Computed properties of Ag2InAsS4 (I-4)

Ag2InAsS4 was built from Ag2InAsTe4 (I-4) by replacing Te by S.

The geometry is from HSE06 (VASP, 450 eV cutoff) under symmetry constraints. Single-point runs followed with MS2 (VASP). Values from r2SCAN (VASP) and the machine-learned potential SevenNet-0+D3(BJ) follow a separate relaxation.

Computing times, on virtual CPUs of a shared Intel Xeon server
Method | k-points | One run
HSE06 (VASP) | 3×3×3 | 4.7 min on 6 CPUs
r2SCAN (VASP) | 5×5×5 | 3.5 min on 1 CPU
MS2 (VASP) | 5×5×5 | 4.5 min on 1 CPU
mTASK (VASP) | 5×5×5 | 9.6 min on 1 CPU
PBE0 (VASP) | 3×3×3 | 2.8 min on 6 CPUs
SevenNet-0+D3(BJ) | n/a | under 1 s on 1 CPU
One run is the wall time to compute the 8-atom cell from scratch, at fixed geometry with those k-points, plus any analysis of its bands, orbitals and charges, which differs between methods. Semilocal runs correct the energies, forces and stresses of HSE06 (VASP) for a coarse k-mesh, and a single run's time leaves them out.

A machine-learned potential finds that this structure, once disturbed, distorts and gains at least 18 meV per atom. The formation energy's elemental references include the S8 molecule. The HSE06 k-mesh is coarse, which can put its gap about 0.05 eV off.

The crystal is tetragonal (I-4). Its primitive cell in POSCAR format:
Ag2InAsS4
1.0
-2.9498 2.9498 5.6891
2.9498 -2.9498 5.6891
2.9498 2.9498 -5.6891
As Ag In S
1 2 1 4
Direct
0.75 0.25 0.5
0 0 0
0.25 0.75 0.5
0.5 0.5 0
0.8606 0.3755 0.9847
0.6245 0.6092 0.4851
0.3908 0.8759 0.0153
0.1241 0.1394 0.5149

In has 4 S at 2.48 Å; Ag has 4 S at 2.57 to 2.58 Å; As has 4 S at 2.47 Å.

At 0 K, SevenNet-0+D3(BJ) finds a vibration that is very soft or unstable.

Property | HSE06 | r2SCAN | SevenNet-0+D3(BJ) | MS2
Band gap (eV) | 1.78 | 1.33 | n/a | 1.24
Formation energy (eV/atom) | −0.212 | −0.249 | −0.250 | n/a
Volume per atom (Å³) | 24.75 | 24.54 | 24.10 | n/a
Harmonic-mean electron mass (m_e) | n/a | n/a | n/a | 0.552

In HSE06 the gap is indirect. PBE0 typically makes a semiconductor's gap 0.5 eV too wide. The hybrid PBE0 in the program VASP disagrees on the band gap, giving 2.47 eV.